Relaxed structures: Ga5AlP3As3

One point defect at a time was put into Ga5AlP3As3: As-on-P antisite (site 1 of 3); P vacancy (site 2 of 3); Al-on-P antisite (site 3 of 3). The perfect cell has 36 atoms. Its lattice was held, and the atoms relaxed.

Ga5AlP3As3 (P1), relaxed in PBEsol:
36
Lattice="-1.8065 3.929 7.6513 -6.7354 1.9645 -7.6421 -8.5418 -5.8935 0.0092" pbc="T T T"
Ga -9.921 -0.001 -6.331
Ga -12.998 -1.964 -5.116
P -11.686 -3.929 -4.769
P -11.686 0 -4.769
Ga -7.672 -1.965 -3.787
Ga -7.672 1.964 -3.787
As -14.826 -1.964 -3.491
As -6.285 0 -3.5
Ga -10.747 -3.929 -2.574
Ga -10.747 0 -2.574
P -9.437 -1.964 -2.223
P -9.437 1.965 -2.223
Al -13.97 -1.964 -1.222
Al -5.428 0.001 -1.231
As -4.037 1.965 -0.958
As -12.579 0.001 -0.949
Ga -8.513 -1.965 -0.021
Ga -8.513 1.964 -0.021
P -7.201 -3.929 0.332
P -7.201 0 0.332
P -7.201 3.929 0.332
Ga -11.728 -0.001 1.32
Ga -3.186 1.964 1.311
As -10.343 -1.965 1.605
As -1.801 -0.001 1.595
As -10.343 1.964 1.605
Ga -6.263 0 2.526
Ga -6.263 3.929 2.526
P -4.951 1.965 2.873
Ga -9.479 -1.965 3.864
As -8.091 0 4.151
Ga -4.011 1.964 5.068
P -11.243 -1.964 5.428
Al -7.235 0.001 6.42
As -5.844 1.965 6.694
Ga -10.32 -1.965 7.631

A neutral As-on-P antisite (site 1 of 3) in Ga5AlP3As3 (P1), 36-atom cell, relaxed in PBEsol:
36
Lattice="-1.8065 3.929 7.6513 -6.7354 1.9645 -7.6421 -8.5418 -5.8935 0.0092" pbc="T T T"
Ga -9.93 -0.008 -6.327
Ga -12.981 -1.964 -5.053
P -11.684 -3.934 -4.751
P -11.686 0.009 -4.76
Ga -7.671 -1.965 -3.789
Ga -7.673 1.962 -3.787
As -14.835 -1.965 -3.471
As -6.286 0 -3.5
Ga -10.741 -3.935 -2.564
Ga -10.737 0.006 -2.577
P -9.441 -1.96 -2.236
P -9.433 1.969 -2.221
Al -13.973 -1.963 -1.21
Al -5.427 0 -1.236
As -12.563 -0.01 -0.951
As -4.039 1.965 -0.958
Ga -8.549 -1.916 -0.031
Ga -8.511 1.967 -0.02
Ga -8.547 5.843 -0.026
As -7.199 -3.929 0.331
P -7.202 0.011 0.321
P -7.201 3.918 0.343
Ga -11.737 0.007 1.329
Ga -3.187 1.964 1.308
As -10.357 -1.957 1.609
As -1.816 -0.009 1.602
As -10.343 1.964 1.604
Ga -6.265 0.001 2.51
Ga -6.264 3.928 2.533
P -4.954 1.962 2.867
Ga -9.475 -1.963 3.862
As -8.086 0.001 4.131
Ga -4.007 1.964 5.055
P -11.243 -1.973 5.42
Al -7.183 0 6.375
As -5.827 1.975 6.687

A neutral P vacancy (site 2 of 3) in Ga5AlP3As3 (P1), 36-atom cell, relaxed in PBEsol:
35
Lattice="-1.8065 3.929 7.6513 -6.7354 1.9645 -7.6421 -8.5418 -5.8935 0.0092" pbc="T T T"
Ga -9.895 -0.009 -6.301
Ga -12.768 -2.053 -5.237
P -11.677 0.026 -4.751
Ga -7.617 1.955 -3.796
As -14.706 -1.998 -3.623
As -6.153 0.023 -3.623
Ga -10.797 0.027 -2.517
Ga -10.535 -3.934 -2.206
P -9.385 -1.895 -2.229
P -9.413 1.956 -2.226
Al -13.997 -1.941 -1.304
Al -5.428 -0.03 -1.3
As -4.057 1.966 -0.97
As -12.641 0.011 -0.841
Ga -8.589 -1.905 0.05
Ga -16.998 -0.017 0.003
Ga -8.605 1.924 0.022
P -7.23 -3.891 0.318
P -7.195 0.012 0.305
P -7.2 3.878 0.298
Ga -3.127 1.967 1.326
As -10.527 -1.81 1.612
As -1.762 -0.013 1.582
As -10.527 1.818 1.62
Ga -12.426 0.01 1.663
Ga -6.019 4.023 2.398
Ga -6.265 0.003 2.504
P -4.919 1.939 2.852
Ga -9.427 -1.991 3.762
Ga -9.446 2 3.775
As -8.095 0.009 4.114
Ga -4.019 1.937 5.064
P -11.162 -2.029 5.406
Al -7.269 0.01 6.39
As -5.84 1.954 6.709

A neutral Al-on-P antisite (site 3 of 3) in Ga5AlP3As3 (P1), 36-atom cell, spin-polarized, relaxed in PBEsol:
36
Lattice="-1.8065 3.929 7.6513 -6.7354 1.9645 -7.6421 -8.5418 -5.8935 0.0092" pbc="T T T"
Ga -9.937 0.011 -6.336
Ga -12.962 -1.98 -5.074
P -11.711 0.029 -4.791
Ga -7.685 1.974 -3.798
As -14.817 -1.978 -3.487
As -6.317 -0.008 -3.494
Ga -10.708 -4.032 -2.621
Ga -10.752 0.086 -2.628
P -9.452 2.012 -2.256
Al -9.452 -1.934 -2.165
Al -13.96 -1.963 -1.222
Al -5.447 0 -1.221
As -12.588 0.019 -0.974
As -4.01 1.965 -0.98
Ga -8.512 1.961 -0.079
Ga -17.037 0.007 0.025
Ga -8.481 -1.976 0.06
P -7.21 3.914 0.324
P -7.182 -3.939 0.407
P -7.198 0.024 0.357
Ga -11.746 -0.023 1.3
Ga -3.186 1.975 1.306
As -10.359 1.958 1.525
As -1.811 0.001 1.593
As -10.338 -1.962 1.655
Ga -6.254 0.034 2.519
Ga -6.291 3.911 2.51
P -13.497 -0.038 2.888
P -4.946 1.985 2.888
Ga -9.458 1.921 3.737
Ga -9.482 -1.982 3.906
As -8.079 -0.018 4.162
Ga -4.011 1.986 5.075
P -11.22 -2.005 5.477
Al -7.263 0.02 6.455
As -5.851 1.974 6.687
